Relaxed structures: V2SeS

Films of V2SeS with (100) faces were cut to different thicknesses. Each has the bulk's composition, and bare surfaces. Indices refer to the conventional cell of the ordered crystal (Pmmn). The in-plane lattice was held at the bulk's, and all atoms relaxed.

The (100) surface of V2SeS (Pmmn), 4.8 Å film, relaxed in PBEsol (GPAW):
12
Lattice="6.1451 0 0 0 5.7334 0 0 0 16.2132" pbc="T T F"
Se 3.073 0.333 6.263
S 0 2.491 6.423
V 1.542 4.159 6.972
V 4.603 4.159 6.972
V 1.552 1.536 8.107
V 4.593 1.536 8.107
S 3.073 3.086 8.107
Se 0 5.515 8.107
V 1.542 4.159 9.241
V 4.603 4.159 9.241
S 0 2.491 9.791
Se 3.073 0.333 9.951

The (100) surface of V2SeS (Pmmn), 6.4 Å film, relaxed in PBEsol (GPAW):
16
Lattice="6.1451 0 0 0 5.7334 0 0 0 17.8198" pbc="T T F"
Se 3.073 0.255 6.182
S 0 2.581 6.32
V 1.549 4.191 6.994
V 4.596 4.191 6.994
V 1.536 1.599 7.994
V 4.61 1.599 7.994
S 3.073 3.269 8.274
Se 0 5.379 8.262
S 0 2.465 9.546
Se 3.073 0.355 9.558
V 1.537 4.135 9.826
V 4.608 4.135 9.826
V 1.523 1.543 10.826
V 4.622 1.543 10.826
S 3.073 3.153 11.5
Se 0 5.479 11.638

The (100) surface of V2SeS (Pmmn), 8.0 Å film, relaxed in PBEsol (GPAW):
20
Lattice="6.1451 0 0 0 5.7334 0 0 0 19.4264" pbc="T T F"
Se 3.073 0.314 6.212
S 0 2.533 6.376
V 1.561 4.181 6.876
V 4.585 4.181 6.876
V 1.53 1.597 8.082
V 4.615 1.597 8.082
S 3.073 3.256 8.133
Se 0 5.341 8.155
Se 3.073 0.445 9.713
S 0 2.386 9.713
V 1.603 4.027 9.713
V 4.542 4.027 9.713
V 1.53 1.597 11.344
V 4.615 1.597 11.344
S 3.073 3.256 11.294
Se 0 5.341 11.272
V 1.561 4.181 12.551
V 4.585 4.181 12.551
S 0 2.533 13.05
Se 3.073 0.314 13.214

The (100) surface of V2SeS (Pmmn), 9.6 Å film, relaxed in PBEsol (GPAW):
24
Lattice="6.1451 0 0 0 5.7334 0 0 0 21.0331" pbc="T T F"
Se 3.073 0.3 6.207
S 0 2.563 6.33
V 1.553 4.185 6.912
V 4.592 4.185 6.912
V 1.524 1.649 8.02
V 4.621 1.649 8.02
S 3.073 3.288 8.189
Se 0 5.374 8.183
Se 3.073 0.478 9.642
S 0 2.401 9.649
V 1.565 4.084 9.747
V 4.58 4.084 9.747
V 1.508 1.649 11.286
V 4.637 1.649 11.286
S 3.073 3.333 11.384
Se 0 5.256 11.391
S 0 2.446 12.844
Se 3.073 0.359 12.851
V 1.549 4.084 13.013
V 4.597 4.084 13.013
V 1.52 1.548 14.121
V 4.625 1.548 14.121
S 3.073 3.17 14.703
Se 0 5.433 14.826
